Relaxed structures: La2O2S

Films of La2O2S with (11-20) faces were cut to different thicknesses. Each has the bulk's composition, and bare surfaces. The in-plane lattice was held at the bulk's, and all atoms relaxed.

The (11-20) surface of La2O2S (P-3m1), 4.0 Å film, relaxed in r2SCAN (VASP):
10
Lattice="6.9557 0 0 0 7.0224 0 0 0 15.0079" pbc="T T F"
S 3.478 3.511 6.449
O 0.832 1.085 6.63
O 6.124 5.937 6.63
La 5.438 1.145 6.725
La 1.517 5.877 6.725
La 1.517 2.366 8.283
La 5.438 4.656 8.283
O 6.124 2.426 8.378
O 0.832 4.596 8.378
S 3.478 0 8.559

The (11-20) surface of La2O2S (P-3m1), 4.0 Å film, relaxed in PBEsol (VASP):
10
Lattice="6.8716 0 0 0 6.9552 0 0 0 15.0079" pbc="T T F"
S 3.436 3.478 6.473
O 0.826 1.078 6.628
O 6.046 5.877 6.628
La 5.368 1.138 6.72
La 1.503 5.817 6.72
La 1.503 2.339 8.288
La 5.368 4.616 8.288
O 6.046 2.4 8.38
O 0.826 4.556 8.38
S 3.436 0 8.535

The (11-20) surface of La2O2S (P-3m1), 6.0 Å film, relaxed in r2SCAN (VASP):
15
Lattice="6.9557 0 0 0 7.0224 0 0 0 17.0158" pbc="T T F"
S 3.478 3.511 6.414
O 0.85 1.055 6.642
La 5.544 1.156 6.598
La 1.411 5.866 6.598
O 6.106 5.967 6.642
S 3.478 0 8.508
O 6.058 2.312 8.508
La 1.641 2.362 8.508
O 0.898 4.711 8.508
La 5.314 4.661 8.508
O 0.85 1.055 10.374
La 5.544 1.156 10.418
La 1.411 5.866 10.418
O 6.106 5.967 10.374
S 3.478 3.511 10.602

The (11-20) surface of La2O2S (P-3m1), 8.0 Å film, relaxed in r2SCAN (VASP):
20
Lattice="6.9557 0 0 0 7.0224 0 0 0 19.0237" pbc="T T F"
S 3.478 3.511 6.412
O 0.828 1.072 6.628
La 5.507 1.16 6.63
La 1.448 5.863 6.63
O 6.128 5.95 6.628
La 1.569 2.359 8.41
La 5.386 4.664 8.41
S 3.478 0 8.456
O 6.049 2.326 8.5
O 0.907 4.696 8.5
O 0.907 1.185 10.524
O 6.049 5.838 10.524
La 5.386 1.153 10.614
S 3.478 3.511 10.568
La 1.569 5.87 10.614
La 1.448 2.351 12.393
O 6.128 2.439 12.395
O 0.828 4.583 12.395
La 5.507 4.671 12.393
S 3.478 0 12.611
